Relaxed structures: MgCdZnSe3

In MgCdZnSe3, one Zn atom in 6 (site 2 of 2) was replaced by Al, Ga or In. All runs used one cell of 36 atoms, in which the atoms and the lattice relaxed.

MgCdZnSe3 (P3m1), relaxed in r2SCAN:
{"group": "P3m1", "cell": {"a": 4.176, "c": 20.582}, "sites": [["Cd", "1c", "2/3", "1/3", 0.1652], ["Cd", "1c", "2/3", "1/3", 0.6647], ["Mg", "1a", 0, 0, 0.4946], ["Mg", "1b", "1/3", "2/3", 0.8396], ["Se", "1a", 0, 0, 0.3693], ["Se", "1a", 0, 0, 0.8812], ["Se", "1b", "1/3", "2/3", 0.2144], ["Se", "1b", "1/3", "2/3", 0.7148], ["Se", "1c", "2/3", "1/3", 0.0365], ["Se", "1c", "2/3", "1/3", 0.5363], ["Zn", "1a", 0, 0, 0.0005], ["Zn", "1b", "1/3", "2/3", 0.3332]]}

MgCdZnSe3 (P3m1), relaxed in PBEsol:
{"group": "P3m1", "cell": {"a": 4.154, "c": 20.465}, "sites": [["Cd", "1c", "2/3", "1/3", 0.1653], ["Cd", "1c", "2/3", "1/3", 0.6647], ["Mg", "1a", 0, 0, 0.4943], ["Mg", "1b", "1/3", "2/3", 0.8395], ["Se", "1a", 0, 0, 0.3683], ["Se", "1a", 0, 0, 0.882], ["Se", "1b", "1/3", "2/3", 0.2139], ["Se", "1b", "1/3", "2/3", 0.7142], ["Se", "1c", "2/3", "1/3", 0.0369], ["Se", "1c", "2/3", "1/3", 0.5368], ["Zn", "1a", 0, 0, 0.0013], ["Zn", "1b", "1/3", "2/3", 0.3328]]}

MgCdZnSe3 (P3m1), relaxed in r2SCAN+D3(BJ):
{"group": "P3m1", "cell": {"a": 4.151, "c": 20.479}, "sites": [["Cd", "1c", "2/3", "1/3", 0.3355], ["Cd", "1c", "2/3", "1/3", 0.835], ["Mg", "1a", 0, 0, 0.5055], ["Mg", "1b", "1/3", "2/3", 0.1604], ["Se", "1a", 0, 0, 0.1188], ["Se", "1a", 0, 0, 0.6307], ["Se", "1b", "1/3", "2/3", 0.2851], ["Se", "1b", "1/3", "2/3", 0.7855], ["Se", "1c", "2/3", "1/3", 0.4638], ["Se", "1c", "2/3", "1/3", 0.9636], ["Zn", "1a", 0, 0, 0.9994], ["Zn", "1b", "1/3", "2/3", 0.6667]]}

Al substituting for Zn (site 2 of 2) in MgCdZnSe3 (P3m1), 1 in 6, spin-polarized, relaxed in r2SCAN:
{"group": "P31m", "cell": {"a": 7.282, "c": 20.562}, "sites": [["Al", "1a", 0, 0, 0.3331], ["Cd", "3c", 0, 0.6629, 0.1635], ["Cd", "3c", 0, 0.6663, 0.6661], ["Mg", "1a", 0, 0, 0.8397], ["Mg", "2b", "1/3", "2/3", 0.8398], ["Mg", "3c", 0, 0.3311, 0.4968], ["Se", "1a", 0, 0, 0.2162], ["Se", "1a", 0, 0, 0.7141], ["Se", "2b", "1/3", "2/3", 0.2143], ["Se", "2b", "1/3", "2/3", 0.7144], ["Se", "3c", 0, 0.3238, 0.3693], ["Se", "3c", 0, 0.3333, 0.8804], ["Se", "3c", 0, 0.6649, 0.5361], ["Se", "3c", 0, 0.6676, 0.0356], ["Zn", "2b", "1/3", "2/3", 0.3327], ["Zn", "3c", 0, 0.3339, 0.0004]]}

Al substituting for Zn (site 2 of 2) in MgCdZnSe3 (P3m1), 1 in 6, spin-polarized, relaxed in PBEsol:
{"group": "P31m", "cell": {"a": 7.247, "c": 20.434}, "sites": [["Al", "1a", 0, 0, 0.3322], ["Cd", "3c", 0, 0.6626, 0.1634], ["Cd", "3c", 0, 0.6663, 0.6664], ["Mg", "1a", 0, 0, 0.8397], ["Mg", "2b", "1/3", "2/3", 0.8398], ["Mg", "3c", 0, 0.3312, 0.4969], ["Se", "1a", 0, 0, 0.2145], ["Se", "1a", 0, 0, 0.7135], ["Se", "2b", "1/3", "2/3", 0.2136], ["Se", "2b", "1/3", "2/3", 0.7138], ["Se", "3c", 0, 0.3265, 0.3683], ["Se", "3c", 0, 0.3333, 0.8815], ["Se", "3c", 0, 0.665, 0.5366], ["Se", "3c", 0, 0.6676, 0.0361], ["Zn", "2b", "1/3", "2/3", 0.332], ["Zn", "3c", 0, 0.334, 0.0014]]}

Al substituting for Zn (site 2 of 2) in MgCdZnSe3 (P3m1), 1 in 6, spin-polarized, relaxed in r2SCAN+D3(BJ):
{"group": "P31m", "cell": {"a": 7.241, "c": 20.45}, "sites": [["Al", "1a", 0, 0, 0.3331], ["Cd", "3c", 0, 0.6628, 0.1634], ["Cd", "3c", 0, 0.6663, 0.6659], ["Mg", "1a", 0, 0, 0.8397], ["Mg", "2b", "1/3", "2/3", 0.8399], ["Mg", "3c", 0, 0.3311, 0.4967], ["Se", "1a", 0, 0, 0.216], ["Se", "1a", 0, 0, 0.7142], ["Se", "2b", "1/3", "2/3", 0.2145], ["Se", "2b", "1/3", "2/3", 0.7145], ["Se", "3c", 0, 0.324, 0.3693], ["Se", "3c", 0, 0.3333, 0.8804], ["Se", "3c", 0, 0.6649, 0.536], ["Se", "3c", 0, 0.6676, 0.0355], ["Zn", "2b", "1/3", "2/3", 0.3331], ["Zn", "3c", 0, 0.334, 0.0005]]}

Ga substituting for Zn (site 2 of 2) in MgCdZnSe3 (P3m1), 1 in 6, spin-polarized, relaxed in r2SCAN:
{"group": "P31m", "cell": {"a": 7.281, "c": 20.551}, "sites": [["Cd", "3c", 0, 0.6659, 0.1644], ["Cd", "3c", 0, 0.6675, 0.6655], ["Ga", "1a", 0, 0, 0.3373], ["Mg", "1a", 0, 0, 0.84], ["Mg", "2b", "1/3", "2/3", 0.8394], ["Mg", "3c", 0, 0.3365, 0.496], ["Se", "1a", 0, 0, 0.2141], ["Se", "1a", 0, 0, 0.7151], ["Se", "2b", "1/3", "2/3", 0.2131], ["Se", "2b", "1/3", "2/3", 0.7143], ["Se", "3c", 0, 0.3336, 0.8803], ["Se", "3c", 0, 0.3521, 0.3703], ["Se", "3c", 0, 0.6669, 0.0355], ["Se", "3c", 0, 0.6692, 0.5367], ["Zn", "2b", "1/3", "2/3", 0.3322], ["Zn", "3c", 0, 0.3336, 0.9999]]}

Ga substituting for Zn (site 2 of 2) in MgCdZnSe3 (P3m1), 1 in 6, spin-polarized, relaxed in PBEsol (doubtful):
{"group": "P31m", "cell": {"a": 7.239, "c": 20.449}, "sites": [["Cd", "3c", 0, 0.6651, 0.1637], ["Cd", "3c", 0, 0.6673, 0.666], ["Ga", "1a", 0, 0, 0.3355], ["Mg", "1a", 0, 0, 0.8401], ["Mg", "2b", "1/3", "2/3", 0.8396], ["Mg", "3c", 0, 0.3355, 0.4963], ["Se", "1a", 0, 0, 0.2135], ["Se", "1a", 0, 0, 0.7144], ["Se", "2b", "1/3", "2/3", 0.2128], ["Se", "2b", "1/3", "2/3", 0.7138], ["Se", "3c", 0, 0.3337, 0.8814], ["Se", "3c", 0, 0.3459, 0.3692], ["Se", "3c", 0, 0.667, 0.0358], ["Se", "3c", 0, 0.6684, 0.5371], ["Zn", "2b", "1/3", "2/3", 0.3313], ["Zn", "3c", 0, 0.3336, 0.0011]]}

Ga substituting for Zn (site 2 of 2) in MgCdZnSe3 (P3m1), 1 in 6, spin-polarized, relaxed in r2SCAN+D3(BJ):
{"group": "P31m", "cell": {"a": 7.24, "c": 20.439}, "sites": [["Cd", "3c", 0, 0.6667, 0.1644], ["Cd", "3c", 0, 0.6675, 0.6653], ["Ga", "1a", 0, 0, 0.3381], ["Mg", "1a", 0, 0, 0.8401], ["Mg", "2b", "1/3", "2/3", 0.8394], ["Mg", "3c", 0, 0.3365, 0.4958], ["Se", "1a", 0, 0, 0.2149], ["Se", "1a", 0, 0, 0.7152], ["Se", "2b", "1/3", "2/3", 0.213], ["Se", "2b", "1/3", "2/3", 0.7144], ["Se", "3c", 0, 0.3337, 0.8803], ["Se", "3c", 0, 0.3523, 0.3702], ["Se", "3c", 0, 0.667, 0.0355], ["Se", "3c", 0, 0.6692, 0.5365], ["Zn", "2b", "1/3", "2/3", 0.3321], ["Zn", "3c", 0, 0.3337, 0]]}

In substituting for Zn (site 2 of 2) in MgCdZnSe3 (P3m1), 1 in 6, spin-polarized, relaxed in r2SCAN:
{"group": "P31m", "cell": {"a": 7.313, "c": 20.582}, "sites": [["Cd", "3c", 0, 0.6642, 0.163], ["Cd", "3c", 0, 0.668, 0.6665], ["In", "1a", 0, 0, 0.3411], ["Mg", "1a", 0, 0, 0.8402], ["Mg", "2b", "1/3", "2/3", 0.8393], ["Mg", "3c", 0, 0.3391, 0.4977], ["Se", "1a", 0, 0, 0.2094], ["Se", "1a", 0, 0, 0.7155], ["Se", "2b", "1/3", "2/3", 0.212], ["Se", "2b", "1/3", "2/3", 0.7143], ["Se", "3c", 0, 0.3337, 0.8797], ["Se", "3c", 0, 0.3714, 0.3724], ["Se", "3c", 0, 0.6664, 0.0343], ["Se", "3c", 0, 0.6713, 0.5377], ["Zn", "2b", "1/3", "2/3", 0.3309], ["Zn", "3c", 0, 0.3336, 0.9991]]}

In substituting for Zn (site 2 of 2) in MgCdZnSe3 (P3m1), 1 in 6, spin-polarized, relaxed in PBEsol (doubtful):
{"group": "P31m", "cell": {"a": 7.271, "c": 20.485}, "sites": [["Cd", "3c", 0, 0.6624, 0.1621], ["Cd", "3c", 0, 0.6678, 0.6671], ["In", "1a", 0, 0, 0.3377], ["Mg", "1a", 0, 0, 0.8404], ["Mg", "2b", "1/3", "2/3", 0.8396], ["Mg", "3c", 0, 0.3383, 0.4983], ["Se", "1a", 0, 0, 0.2074], ["Se", "1a", 0, 0, 0.7149], ["Se", "2b", "1/3", "2/3", 0.212], ["Se", "2b", "1/3", "2/3", 0.7138], ["Se", "3c", 0, 0.3337, 0.8806], ["Se", "3c", 0, 0.365, 0.3717], ["Se", "3c", 0, 0.6663, 0.0344], ["Se", "3c", 0, 0.6708, 0.5383], ["Zn", "2b", "1/3", "2/3", 0.3304], ["Zn", "3c", 0, 0.3334, 0.0002]]}

In substituting for Zn (site 2 of 2) in MgCdZnSe3 (P3m1), 1 in 6, spin-polarized, relaxed in r2SCAN+D3(BJ):
{"group": "P31m", "cell": {"a": 7.274, "c": 20.439}, "sites": [["Cd", "3c", 0, 0.6671, 0.1633], ["Cd", "3c", 0, 0.6682, 0.6662], ["In", "1a", 0, 0, 0.3448], ["Mg", "1a", 0, 0, 0.8405], ["Mg", "2b", "1/3", "2/3", 0.8393], ["Mg", "3c", 0, 0.339, 0.4972], ["Se", "1a", 0, 0, 0.2126], ["Se", "1a", 0, 0, 0.7156], ["Se", "2b", "1/3", "2/3", 0.2112], ["Se", "2b", "1/3", "2/3", 0.7142], ["Se", "3c", 0, 0.3339, 0.8797], ["Se", "3c", 0, 0.3733, 0.3718], ["Se", "3c", 0, 0.667, 0.0344], ["Se", "3c", 0, 0.6714, 0.5372], ["Zn", "2b", "1/3", "2/3", 0.3299], ["Zn", "3c", 0, 0.3338, 0.9994]]}
